Relaxed structures: InGaP2

The amount of Mg in InGaP2 was varied, by putting it in place of one In atom in cells of 28 and 16 atoms. In each cell the atoms and the lattice relaxed.

InGaP2 (R3m), relaxed in revPBE+D3 (GPAW):
{"group": "R3m", "cell": {"a": 4.031, "c": 19.834}, "sites": [["Ga", "3a", 0, 0, 0.4999], ["In", "3a", 0, 0, 0.9994], ["P", "3a", 0, 0, 0.3799], ["P", "3a", 0, 0, 0.8708]]}

Mg substituting for In in InGaP2 (R3m), 14.3% Mg, relaxed in PBEsol (VASP):
{"group": "R3", "cell": {"a": 10.509, "c": 19.799}, "sites": [["Ga", "3a", 0, 0, 0.5007], ["Ga", "9b", 0.0481, 0.8089, 0.1663], ["Ga", "9b", 0.1443, 0.4309, 0.4992], ["In", "9b", 0.0487, 0.8072, 0.6662], ["In", "9b", 0.1451, 0.4256, 0.999], ["Mg", "3a", 0, 0, 0.9949], ["P", "3a", 0, 0, 0.3816], ["P", "3a", 0, 0, 0.8691], ["P", "9b", 0.0458, 0.8147, 0.0486], ["P", "9b", 0.0488, 0.8099, 0.5377], ["P", "9b", 0.142, 0.4268, 0.3805], ["P", "9b", 0.143, 0.4281, 0.8706]]}

Mg substituting for In in InGaP2 (R3m), 25% Mg, relaxed in PBEsol (VASP):
{"group": "R3m", "cell": {"a": 7.926, "c": 19.807}, "sites": [["Ga", "3a", 0, 0, 0.5006], ["Ga", "9b", 0.003, 0.5015, 0.4991], ["In", "9b", 0.1694, 0.3388, 0.3337], ["Mg", "3a", 0, 0, 0.9936], ["P", "3a", 0, 0, 0.3815], ["P", "3a", 0, 0, 0.8688], ["P", "9b", 0.0008, 0.5004, 0.8712], ["P", "9b", 0.172, 0.344, 0.7146]]}

Mg substituting for In in InGaP2 (R3m), 25% Mg, relaxed in revPBE+D3 (GPAW):
{"group": "R3m", "cell": {"a": 7.993, "c": 19.837}, "sites": [["Ga", "3a", 0, 0, 0.4994], ["Ga", "9b", 0.1684, 0.3368, 0.8341], ["In", "9b", 0.0054, 0.5027, 0.9996], ["Mg", "3a", 0, 0, 0.0047], ["P", "3a", 0, 0, 0.1296], ["P", "3a", 0, 0, 0.6197], ["P", "9b", 0.0097, 0.5048, 0.62], ["P", "9b", 0.1671, 0.3342, 0.4619]]}
